Relaxed structures: AlBNP

A uniaxial stress strained AlBNP along [1-100]. Positive strain is tensile. Indices refer to the conventional cell of the ordered crystal (P3m1). The atoms and the rest of the lattice relaxed, so that the only stress is the imposed one.

AlBNP (P3m1), relaxed in r2SCAN (VASP):
{"group": "P3m1", "cell": {"a": 3.157, "c": 5.305}, "sites": [["Al", "1b", "1/3", "2/3", 0.0486], ["B", "1a", 0, 0, 0.4541], ["N", "1a", 0, 0, 0.1511], ["P", "1b", "1/3", "2/3", 0.5962]]}

AlBNP (P3m1), relaxed in SCAN (VASP):
{"group": "P3m1", "cell": {"a": 3.152, "c": 5.297}, "sites": [["Al", "1b", "1/3", "2/3", 0.0487], ["B", "1a", 0, 0, 0.4542], ["N", "1a", 0, 0, 0.1512], ["P", "1b", "1/3", "2/3", 0.5959]]}

AlBNP (P3m1), -1% uniaxial strain along [1-100], relaxed in r2SCAN (VASP):
{"group": "Cm", "cell": {"a": 5.414, "b": 3.164, "c": 5.311, "beta": 90.1}, "sites": [["Al", "2a", 0.0003, 0, 0.0481], ["B", "2a", 0.1665, 0.5, 0.4541], ["N", "2a", 0.1656, 0.5, 0.1515], ["P", "2a", 0.0009, 0, 0.5963]]}

AlBNP (P3m1), -1% uniaxial strain along [1-100], relaxed in SCAN (VASP):
{"group": "Cm", "cell": {"a": 5.405, "b": 3.159, "c": 5.302, "beta": 90.11}, "sites": [["Al", "2a", 0.0003, 0, 0.0482], ["B", "2a", 0.1665, 0.5, 0.4542], ["N", "2a", 0.1657, 0.5, 0.1516], ["P", "2a", 0.0009, 0, 0.596]]}

AlBNP (P3m1), -2% uniaxial strain along [1-100], relaxed in r2SCAN (VASP):
{"group": "Cm", "cell": {"a": 5.359, "b": 3.172, "c": 5.316, "beta": 90.22}, "sites": [["Al", "2a", 0.0005, 0, 0.0477], ["B", "2a", 0.1663, 0.5, 0.4541], ["N", "2a", 0.1645, 0.5, 0.1518], ["P", "2a", 0.0019, 0, 0.5964]]}

AlBNP (P3m1), -2% uniaxial strain along [1-100], relaxed in PBEsol (VASP):
{"group": "Cm", "cell": {"a": 5.355, "b": 3.17, "c": 5.317, "beta": 90.25}, "sites": [["Al", "2a", 0.0005, 0, 0.0469], ["B", "2a", 0.1663, 0.5, 0.4533], ["N", "2a", 0.1643, 0.5, 0.1536], ["P", "2a", 0.0022, 0, 0.5962]]}

AlBNP (P3m1), -2% uniaxial strain along [1-100], relaxed in SCAN (VASP):
{"group": "Cm", "cell": {"a": 5.35, "b": 3.166, "c": 5.308, "beta": 90.23}, "sites": [["Al", "2a", 0.0007, 0, 0.0478], ["B", "2a", 0.1662, 0.5, 0.4541], ["N", "2a", 0.1646, 0.5, 0.152], ["P", "2a", 0.0018, 0, 0.5961]]}

AlBNP (P3m1), -3% uniaxial strain along [1-100], relaxed in r2SCAN (VASP):
{"group": "Cm", "cell": {"a": 5.305, "b": 3.18, "c": 5.321, "beta": 90.37}, "sites": [["Al", "2a", 0.0007, 0, 0.0473], ["B", "2a", 0.1662, 0.5, 0.454], ["N", "2a", 0.1632, 0.5, 0.1522], ["P", "2a", 0.0032, 0, 0.5965]]}

AlBNP (P3m1), -3% uniaxial strain along [1-100], relaxed in PBEsol (VASP):
{"group": "Cm", "cell": {"a": 5.3, "b": 3.179, "c": 5.322, "beta": 90.38}, "sites": [["Al", "2a", 0.0008, 0, 0.0465], ["B", "2a", 0.166, 0.5, 0.4532], ["N", "2a", 0.1631, 0.5, 0.154], ["P", "2a", 0.0034, 0, 0.5963]]}

AlBNP (P3m1), -3% uniaxial strain along [1-100], relaxed in SCAN (VASP):
{"group": "Cm", "cell": {"a": 5.295, "b": 3.174, "c": 5.313, "beta": 90.36}, "sites": [["Al", "2a", 0.0011, 0, 0.0475], ["B", "2a", 0.1659, 0.5, 0.4541], ["N", "2a", 0.1635, 0.5, 0.1523], ["P", "2a", 0.0028, 0, 0.5962]]}

AlBNP (P3m1), -3% uniaxial strain along [1-100], other dimensions held, relaxed in r2SCAN (VASP):
{"group": "Cm", "cell": {"a": 5.305, "b": 3.157, "c": 5.305, "beta": 90.0}, "sites": [["Al", "2a", 0.0013, 0, 0.0469], ["B", "2a", 0.166, 0.5, 0.4541], ["N", "2a", 0.1641, 0.5, 0.1521], ["P", "2a", 0.0019, 0, 0.5968]]}

AlBNP (P3m1), -3% uniaxial strain along [1-100], other dimensions held, relaxed in PBEsol (VASP):
{"group": "Cm", "cell": {"a": 5.301, "b": 3.155, "c": 5.305, "beta": 90.0}, "sites": [["Al", "2a", 0.0013, 0, 0.0461], ["B", "2a", 0.1659, 0.5, 0.4533], ["N", "2a", 0.164, 0.5, 0.1539], ["P", "2a", 0.002, 0, 0.5966]]}

AlBNP (P3m1), -3% uniaxial strain along [1-100], other dimensions held, relaxed in SCAN (VASP):
{"group": "Cm", "cell": {"a": 5.295, "b": 3.152, "c": 5.297, "beta": 90.0}, "sites": [["Al", "2a", 0.0014, 0, 0.0471], ["B", "2a", 0.1659, 0.5, 0.4542], ["N", "2a", 0.1643, 0.5, 0.1522], ["P", "2a", 0.0017, 0, 0.5965]]}
